Relaxed structures from a DFT study of Sn on Sb's site in InSb (F-43m)

They can include metastable forms and reference structures, such as a clean host or a free molecule. Learned potentials proposed many of the starting structures, and made any amorphous part.

A periodic cell (In27Sb26Sn, charge -1), relaxed in r2SCAN+rVV10:
54
Lattice="9.7811 0 -9.7811 0 9.7811 -9.7811 9.7811 9.7811 0" pbc="T T T"
In 9.838 9.826 -19.507
In 13.006 13 -19.527
In 16.309 16.309 -19.55
Sb 14.669 14.671 -17.959
Sn 11.418 11.434 -17.928
Sb 17.937 17.945 -17.946
In 9.776 6.539 -16.293
In 6.532 9.777 -16.295
In 12.996 9.822 -16.349
In 9.812 12.994 -16.342
In 16.284 13.044 -16.302
In 13.045 16.284 -16.305
Sb 11.428 8.162 -14.675
Sb 8.149 11.429 -14.67
Sb 14.665 11.389 -14.683
Sb 11.389 14.665 -14.688
Sb 17.933 14.664 -14.675
Sb 14.667 17.928 -14.676
In 9.778 9.78 -13.053
In 13.046 13.046 -13.065
In 9.779 3.263 -13.02
In 13.032 6.527 -13.042
In 3.266 9.775 -13.027
In 16.307 9.804 -13.04
In 6.521 13.042 -13.039
In 9.803 16.303 -13.045
In 16.303 16.296 -13.043
Sb 11.432 4.891 -11.406
Sb 8.153 8.15 -11.411
Sb 14.679 8.154 -11.417
Sb 4.89 11.429 -11.413
Sb 11.412 11.417 -11.419
Sb 17.947 11.389 -11.397
Sb 8.153 14.683 -11.416
Sb 14.67 14.665 -11.413
Sb 11.395 17.941 -11.407
In 6.542 3.264 -9.785
In 3.269 6.538 -9.788
In 9.782 6.509 -9.783
In 6.51 9.779 -9.786
In 13.047 9.785 -9.784
In 9.783 13.047 -9.78
Sb 11.413 8.151 -8.153
Sb 8.147 11.413 -8.152
Sb 11.412 14.687 -8.151
Sb 8.158 4.891 -8.134
Sb 4.888 8.161 -8.136
Sb 14.679 11.417 -8.15
In 3.259 3.265 -6.519
In 6.522 6.525 -6.534
In 9.78 9.781 -6.517
Sb 4.892 4.901 -4.89
Sb 8.147 8.151 -4.885
Sb 11.412 11.414 -4.883

A periodic cell (In27Sb26Sn, net moment 1 μB), relaxed in r2SCAN+rVV10:
54
Lattice="9.7811 0 -9.7811 0 9.7811 -9.7811 9.7811 9.7811 0" pbc="T T T"
In 9.834 9.826 -19.514
In 13.012 13.028 -19.533
Sb 14.67 14.666 -17.951
Sn 11.416 11.42 -17.93
Sb 17.937 17.936 -17.947
In 9.776 6.54 -16.294
In 6.529 9.78 -16.301
In 13 9.825 -16.346
In 9.81 13.024 -16.334
In 16.286 13.045 -16.299
In 13.042 16.293 -16.304
Sb 11.428 8.154 -14.674
Sb 8.154 11.413 -14.674
Sb 14.664 11.385 -14.684
Sb 11.392 14.665 -14.679
Sb 17.933 14.66 -14.674
Sb 14.67 17.924 -14.676
In 13.047 13.046 -13.063
In 9.778 3.265 -13.023
In 13.038 6.534 -13.041
In 3.263 9.78 -13.036
In 9.784 9.782 -13.047
In 16.307 9.812 -13.04
In 16.304 16.298 -13.043
Sb 11.429 4.888 -11.409
Sb 8.152 8.147 -11.412
Sb 14.68 8.151 -11.417
Sb 4.887 11.414 -11.41
Sb 11.414 11.413 -11.418
Sb 17.947 11.385 -11.398
Sb 8.152 14.673 -11.411
Sb 14.671 14.66 -11.413
Sb 11.398 17.935 -11.409
In 6.539 3.264 -9.787
In 3.27 6.539 -9.788
In 9.781 6.515 -9.782
In 16.307 6.534 -9.773
In 6.514 9.783 -9.781
In 13.045 9.787 -9.784
In 9.787 13.048 -9.778
Sb 11.412 8.147 -8.153
Sb 8.148 11.412 -8.152
Sb 14.677 11.411 -8.152
Sb 11.412 14.684 -8.151
Sb 8.154 4.886 -8.136
Sb 4.89 8.153 -8.138
In 3.259 3.266 -6.523
In 6.521 6.532 -6.526
In 9.781 9.787 -6.519
Sb 4.891 4.891 -4.891
Sb 8.147 8.15 -4.886
Sb 11.411 11.412 -4.885
In 6.522 3.273 -3.259
In 9.792 6.532 -3.259

A periodic cell (In64Sb63Sn, net moment 1 μB), relaxed in r2SCAN+rVV10:
128
Lattice="-13.0415 0 13.0415 0 13.0415 13.0415 -13.0415 13.0415 0" pbc="T T T"
In -9.787 6.533 3.255
In -13.047 9.805 3.267
In -16.286 13.039 3.259
Sb -4.889 4.885 4.89
Sb -8.149 8.148 4.893
Sb -11.391 11.409 4.893
Sb -14.665 14.683 4.884
In -13.046 6.522 6.526
In -6.521 6.519 6.521
In -16.3 9.783 6.521
In -9.784 9.781 6.521
In -13.038 13.042 6.504
In -16.3 16.298 6.519
Sb -14.666 11.414 8.148
Sb -8.148 11.409 8.148
Sb -11.409 14.673 8.14
Sb -14.672 17.927 8.15
Sb -8.151 4.886 8.152
Sb -4.891 8.149 8.151
Sb -11.412 8.151 8.15
Sb -17.932 14.665 8.151
In -13.046 3.26 9.804
In -6.524 3.257 9.783
In -16.301 6.519 9.782
In -9.785 6.527 9.777
In -3.26 6.52 9.781
In -19.563 9.783 9.783
In -13.042 9.781 9.781
In -6.521 9.787 9.782
In -22.825 13.039 9.796
In -16.3 13.039 9.783
In -9.78 13.047 9.773
In -13.034 16.302 9.778
In -13.039 22.821 9.78
Sb -11.394 4.892 11.41
Sb -14.668 8.146 11.415
Sb -8.15 8.148 11.41
Sb -17.936 11.414 11.417
Sb -11.408 11.412 11.408
Sb -4.886 11.409 11.409
Sb -21.202 14.683 11.418
Sb -14.671 14.674 11.411
Sb -8.148 14.671 11.41
Sb -17.933 17.927 11.411
Sb -11.411 17.937 11.412
Sb -14.673 21.189 11.41
In -16.28 3.259 13.037
In -19.557 6.521 13.037
In -13.043 6.506 13.04
In -6.515 6.528 13.043
In -22.816 9.805 13.036
In -16.303 9.78 13.04
In -9.784 9.779 13.043
In -19.581 13.043 13.045
In -13.041 13.042 13.04
In -6.514 13.046 13.042
In -16.303 16.301 13.048
In -9.779 16.306 13.04
In -13.034 19.574 13.047
In -16.301 22.823 13.044
In -26.043 13.078 13.079
In -22.86 16.285 13.077
Sb -14.673 4.89 14.689
Sb -11.412 8.14 14.671
Sb -17.933 8.15 14.671
Sb -21.191 11.409 14.692
Sb -14.673 11.41 14.673
Sb -8.149 11.41 14.67
Sn -24.452 14.67 14.672
Sb -17.942 14.673 14.673
Sb -11.411 14.673 14.672
Sb -4.88 14.671 14.671
Sb -21.19 17.933 14.652
Sb -14.67 17.937 14.671
Sb -8.151 17.937 14.673
Sb -17.931 21.192 14.672
Sb -11.411 21.212 14.672
Sb -14.673 24.45 14.653
In -16.306 6.526 16.298
In -19.561 9.781 16.299
In -13.04 9.779 16.3
In -6.522 9.779 16.302
In -16.308 13.046 16.301
In -9.781 13.041 16.302
In -22.86 13.079 16.266
In -26.048 16.283 16.265
In -19.585 16.302 16.305
In -13.043 16.306 16.304
In -6.518 16.3 16.295
In -22.823 19.546 16.3
In -16.306 19.563 16.306
Sb -14.674 8.147 17.933
Sb -17.933 11.408 17.933
Sb -11.413 11.41 17.934
Sb -21.192 14.647 17.932
Sb -14.674 14.671 17.934
Sb -8.151 14.673 17.932
Sb -24.472 17.932 17.933
Sb -17.937 17.924 17.929
Sb -11.411 17.937 17.932
Sb -21.197 21.185 17.927
Sb -14.67 21.191 17.931
Sb -17.931 24.452 17.928
In -22.819 16.302 19.538
In -13.04 6.526 19.566
In -16.3 9.786 19.562
In -9.78 9.778 19.561
In -19.559 13.049 19.564
In -13.04 13.047 19.569
In -6.522 13.039 19.561
In -16.305 16.305 19.567
In -9.788 16.301 19.565
In -19.563 19.561 19.56
Sb -14.672 11.409 21.195
Sb -17.93 14.667 21.194
Sb -11.412 14.672 21.204
Sb -21.195 17.924 21.185
Sb -14.668 17.924 21.199
Sb -24.453 21.19 21.191
Sb -17.932 21.191 21.193
Sb -21.196 24.452 21.194
In -16.301 13.049 22.822
In -19.559 16.304 22.818
In -22.818 19.563 22.817
Sb -14.669 14.645 24.455
Sb -17.926 17.923 24.456
Sb -21.194 21.19 24.454
Sb -24.472 24.448 24.45

A periodic cell (In64Sb63Sn, charge -1), relaxed in r2SCAN+rVV10:
128
Lattice="-13.0415 0 13.0415 0 13.0415 13.0415 -13.0415 13.0415 0" pbc="T T T"
In -6.514 3.257 3.257
In -9.786 6.53 3.256
In -13.048 9.803 3.267
In -16.284 13.035 3.267
Sb -4.891 4.895 4.892
Sb -8.151 8.157 4.891
Sb -11.393 11.414 4.89
Sb -14.677 14.691 4.894
In -9.786 3.257 6.529
In -3.264 3.258 6.523
In -13.046 6.521 6.527
In -6.524 6.523 6.518
In -16.302 9.777 6.522
In -9.789 9.784 6.52
In -19.562 13.035 6.525
In -13.046 13.038 6.5
Sb -14.668 11.413 8.149
Sb -8.149 11.413 8.147
Sb -11.413 14.673 8.136
Sb -14.672 17.936 8.149
Sb -8.15 4.895 8.151
Sb -11.41 8.152 8.151
Sb -4.89 8.153 8.151
Sb -17.933 14.672 8.151
In -13.042 3.26 9.811
In -6.52 3.258 9.779
In -16.299 6.515 9.784
In -9.787 6.523 9.78
In -13.045 9.776 9.78
In -6.52 9.788 9.781
In -22.819 13.035 9.803
In -16.305 13.037 9.779
In -9.784 13.046 9.772
In -13.037 16.299 9.774
In -16.297 19.564 9.782
Sb -11.385 4.89 11.413
Sb -14.665 8.142 11.418
Sb -8.146 8.152 11.407
Sb -17.935 11.412 11.415
Sb -11.409 11.41 11.408
Sb -4.886 11.413 11.411
Sb -21.189 14.691 11.408
Sb -14.673 14.674 11.409
Sb -8.148 14.671 11.409
Sb -17.931 17.936 11.408
Sb -11.412 17.936 11.41
Sb -14.671 21.197 11.412
In -16.274 3.259 13.041
In -19.556 6.521 13.037
In -13.04 6.494 13.042
In -22.817 9.802 13.036
In -16.303 9.776 13.038
In -9.783 9.774 13.043
In -19.583 13.038 13.037
In -13.043 13.039 13.039
In -6.512 13.047 13.046
In -16.308 16.3 13.044
In -9.778 16.304 13.039
In -19.558 19.566 13.044
In -13.036 19.572 13.047
In -16.3 22.825 13.049
In -26.036 13.077 13.089
In -22.854 16.262 13.075
Sb -21.189 17.933 14.644
Sb -14.671 4.89 14.696
Sb -11.411 8.139 14.671
Sb -17.932 8.152 14.673
Sb -21.193 11.413 14.689
Sb -14.674 11.409 14.673
Sb -8.148 11.41 14.67
Sn -24.451 14.685 14.673
Sb -17.945 14.673 14.669
Sb -11.411 14.672 14.672
Sb -4.876 14.673 14.675
Sb -14.673 17.936 14.671
Sb -8.149 17.936 14.673
Sb -17.931 21.194 14.67
Sb -11.411 21.212 14.673
Sb -14.671 24.456 14.655
In -16.303 6.522 16.295
In -19.563 9.783 16.294
In -13.038 9.774 16.298
In -16.31 13.046 16.298
In -9.779 13.039 16.304
In -22.865 13.077 16.259
In -26.053 16.259 16.268
In -19.589 16.301 16.301
In -13.044 16.304 16.305
In -22.823 19.533 16.298
In -16.308 19.562 16.306
In -19.563 22.815 16.305
Sb -14.673 8.15 17.933
Sb -17.934 11.412 17.933
Sb -11.413 11.41 17.935
Sb -21.196 14.647 17.927
Sb -14.674 14.671 17.935
Sb -8.149 14.673 17.935
Sb -24.477 17.93 17.928
Sb -17.938 17.922 17.926
Sb -11.41 17.935 17.935
Sb -21.2 21.181 17.925
Sb -14.669 21.192 17.93
Sb -17.932 24.451 17.931
In -22.823 16.301 19.533
In -16.299 9.785 19.56
In -13.037 13.046 19.572
In -19.561 13.051 19.561
In -16.306 16.304 19.567
In -26.076 19.561 19.559
In -19.565 19.556 19.559
In -22.82 22.814 19.562
Sb -14.671 11.411 21.196
Sb -17.929 14.667 21.195
Sb -11.409 14.672 21.209
Sb -21.198 17.923 21.185
Sb -14.665 17.922 21.2
Sb -24.455 21.191 21.19
Sb -17.932 21.184 21.192
Sb -21.198 24.45 21.195
In -16.297 13.05 22.827
In -19.558 16.304 22.817
In -22.819 19.562 22.816
In -26.075 22.822 22.822
In -19.562 22.818 22.822
Sb -14.664 14.647 24.461
Sb -17.926 17.922 24.458
Sb -21.195 21.192 24.455
Sb -24.472 24.454 24.454

A periodic cell (In27Sb26Sn, net moment 1 μB), relaxed in HSE06:
54
Lattice="9.7811 0 -9.7811 0 9.7811 -9.7811 9.7811 9.7811 0" pbc="T T T"
In 9.822 9.818 -19.526
Sn 11.415 11.409 -17.93
Sb 14.675 14.671 -17.945
Sb 17.935 17.931 -17.942
In 9.776 6.535 -16.294
In 6.525 9.78 -16.305
In 13.009 9.816 -16.335
In 16.289 13.044 -16.297
In 13.042 16.298 -16.303
Sb 11.423 8.149 -14.672
Sb 8.155 11.407 -14.676
Sb 14.668 11.389 -14.679
Sb 11.399 14.67 -14.672
Sb 17.932 14.662 -14.673
Sb 14.671 17.924 -14.674
In 13.049 13.045 -13.059
In 9.777 3.264 -13.027
In 13.042 6.536 -13.043
In 3.26 9.779 -13.039
In 9.786 9.782 -13.044
In 16.306 9.808 -13.04
In 16.303 16.298 -13.043
Sb 11.423 4.892 -11.416
Sb 8.15 8.145 -11.414
Sb 14.679 8.152 -11.416
Sb 4.887 11.408 -11.409
Sb 11.415 11.413 -11.416
Sb 17.941 11.39 -11.404
Sb 8.156 14.671 -11.409
Sb 14.672 14.661 -11.414
Sb 11.403 17.93 -11.411
In 6.535 3.263 -9.788
In 13.016 3.264 -9.757
In 3.27 6.534 -9.789
In 9.781 6.52 -9.782
In 16.307 6.536 -9.777
In 6.519 9.782 -9.778
In 13.045 9.787 -9.783
In 9.789 13.046 -9.776
Sb 11.412 8.148 -8.153
Sb 8.15 11.412 -8.15
Sb 14.676 11.412 -8.153
Sb 11.413 14.681 -8.151
Sb 8.148 4.891 -8.142
Sb 4.892 8.148 -8.142
In 9.806 3.262 -6.548
In 6.521 6.535 -6.522
In 9.782 9.786 -6.519
In 13.038 13.045 -6.525
Sb 4.889 4.888 -4.894
Sb 8.149 8.152 -4.886
Sb 11.41 11.412 -4.888
In 6.523 3.277 -3.259
In 9.788 6.534 -3.258

A periodic cell (In27Sb26Sn, charge -1), relaxed in HSE06:
54
Lattice="9.7811 0 -9.7811 0 9.7811 -9.7811 9.7811 9.7811 0" pbc="T T T"
In 9.838 9.826 -19.507
In 13.006 13 -19.527
In 16.309 16.309 -19.55
Sb 14.669 14.671 -17.959
Sn 11.418 11.434 -17.928
Sb 17.937 17.945 -17.946
In 9.776 6.539 -16.293
In 6.532 9.777 -16.295
In 12.996 9.822 -16.349
In 9.812 12.994 -16.342
In 16.284 13.044 -16.302
In 13.045 16.284 -16.305
Sb 11.428 8.162 -14.675
Sb 8.149 11.429 -14.67
Sb 14.665 11.389 -14.683
Sb 11.389 14.665 -14.688
Sb 17.933 14.664 -14.675
Sb 14.667 17.928 -14.676
In 9.778 9.78 -13.053
In 13.046 13.046 -13.065
In 9.779 3.263 -13.02
In 13.032 6.527 -13.042
In 3.266 9.775 -13.027
In 16.307 9.804 -13.04
In 6.521 13.042 -13.039
In 9.803 16.303 -13.045
In 16.303 16.296 -13.043
Sb 11.432 4.891 -11.406
Sb 8.153 8.15 -11.411
Sb 14.679 8.154 -11.417
Sb 4.89 11.429 -11.413
Sb 11.412 11.417 -11.419
Sb 17.947 11.389 -11.397
Sb 8.153 14.683 -11.416
Sb 14.67 14.665 -11.413
Sb 11.395 17.941 -11.407
In 6.542 3.264 -9.785
In 3.269 6.538 -9.788
In 9.782 6.509 -9.783
In 6.51 9.779 -9.786
In 13.047 9.785 -9.784
In 9.783 13.047 -9.78
Sb 11.413 8.151 -8.153
Sb 8.147 11.413 -8.152
Sb 11.412 14.687 -8.151
Sb 8.158 4.891 -8.134
Sb 4.888 8.161 -8.136
Sb 14.679 11.417 -8.15
In 3.259 3.265 -6.519
In 6.522 6.525 -6.534
In 9.78 9.781 -6.517
Sb 4.892 4.901 -4.89
Sb 8.147 8.151 -4.885
Sb 11.412 11.414 -4.883

A periodic cell (In27Sb26Sn, net moment 1 μB), relaxed in DD-RSH-CAM:
54
Lattice="9.7811 0 -9.7811 0 9.7811 -9.7811 9.7811 9.7811 0" pbc="T T T"
In 9.822 9.816 -19.526
Sn 11.415 11.412 -17.93
Sb 14.676 14.671 -17.946
Sb 17.935 17.931 -17.942
In 9.776 6.535 -16.294
In 6.525 9.78 -16.304
In 13.009 9.814 -16.335
In 16.288 13.044 -16.298
In 13.042 16.297 -16.303
Sb 11.423 8.148 -14.671
Sb 8.153 11.408 -14.675
Sb 14.668 11.387 -14.679
Sb 11.398 14.67 -14.672
Sb 17.932 14.661 -14.673
Sb 14.671 17.924 -14.674
In 13.049 13.045 -13.06
In 9.777 3.264 -13.026
In 13.042 6.536 -13.043
In 3.26 9.779 -13.039
In 9.786 9.782 -13.044
In 16.306 9.809 -13.04
In 16.303 16.298 -13.043
Sb 11.423 4.893 -11.416
Sb 8.151 8.145 -11.414
Sb 14.679 8.152 -11.416
Sb 4.888 11.409 -11.41
Sb 11.415 11.413 -11.416
Sb 17.941 11.389 -11.404
Sb 8.156 14.671 -11.409
Sb 14.672 14.661 -11.414
Sb 11.402 17.93 -11.411
In 6.536 3.263 -9.788
In 13.018 3.264 -9.759
In 3.27 6.535 -9.789
In 9.781 6.519 -9.782
In 16.308 6.535 -9.777
In 6.519 9.782 -9.779
In 13.045 9.787 -9.783
In 9.789 13.046 -9.776
Sb 11.412 8.147 -8.153
Sb 8.149 11.412 -8.15
Sb 14.676 11.412 -8.153
Sb 11.413 14.682 -8.151
Sb 8.148 4.891 -8.141
Sb 4.893 8.148 -8.142
In 9.804 3.262 -6.546
In 6.521 6.535 -6.521
In 9.782 9.787 -6.519
In 13.038 13.045 -6.526
Sb 4.889 4.888 -4.894
Sb 8.149 8.152 -4.886
Sb 11.41 11.412 -4.887
In 6.523 3.277 -3.259
In 9.788 6.534 -3.258

A periodic cell (In27Sb26Sn, charge -1), relaxed in DD-RSH-CAM:
54
Lattice="9.7811 0 -9.7811 0 9.7811 -9.7811 9.7811 9.7811 0" pbc="T T T"
In 9.838 9.826 -19.507
In 13.006 13 -19.527
In 16.309 16.309 -19.55
Sb 14.669 14.671 -17.959
Sn 11.418 11.434 -17.928
Sb 17.937 17.945 -17.946
In 9.776 6.539 -16.293
In 6.532 9.777 -16.295
In 12.996 9.822 -16.349
In 9.812 12.994 -16.342
In 16.284 13.044 -16.302
In 13.045 16.284 -16.305
Sb 11.428 8.162 -14.675
Sb 8.149 11.429 -14.67
Sb 14.665 11.389 -14.683
Sb 11.389 14.665 -14.688
Sb 17.933 14.664 -14.675
Sb 14.667 17.928 -14.676
In 9.778 9.78 -13.053
In 13.046 13.046 -13.065
In 9.779 3.263 -13.02
In 13.032 6.527 -13.042
In 3.266 9.775 -13.027
In 16.307 9.804 -13.04
In 6.521 13.042 -13.039
In 9.803 16.303 -13.045
In 16.303 16.296 -13.043
Sb 11.432 4.891 -11.406
Sb 8.153 8.15 -11.411
Sb 14.679 8.154 -11.417
Sb 4.89 11.429 -11.413
Sb 11.412 11.417 -11.419
Sb 17.947 11.389 -11.397
Sb 8.153 14.683 -11.416
Sb 14.67 14.665 -11.413
Sb 11.395 17.941 -11.407
In 6.542 3.264 -9.785
In 3.269 6.538 -9.788
In 9.782 6.509 -9.783
In 6.51 9.779 -9.786
In 13.047 9.785 -9.784
In 9.783 13.047 -9.78
Sb 11.413 8.151 -8.153
Sb 8.147 11.413 -8.152
Sb 11.412 14.687 -8.151
Sb 8.158 4.891 -8.134
Sb 4.888 8.161 -8.136
Sb 14.679 11.417 -8.15
In 3.259 3.265 -6.519
In 6.522 6.525 -6.534
In 9.78 9.781 -6.517
Sb 4.892 4.901 -4.89
Sb 8.147 8.151 -4.885
Sb 11.412 11.414 -4.883
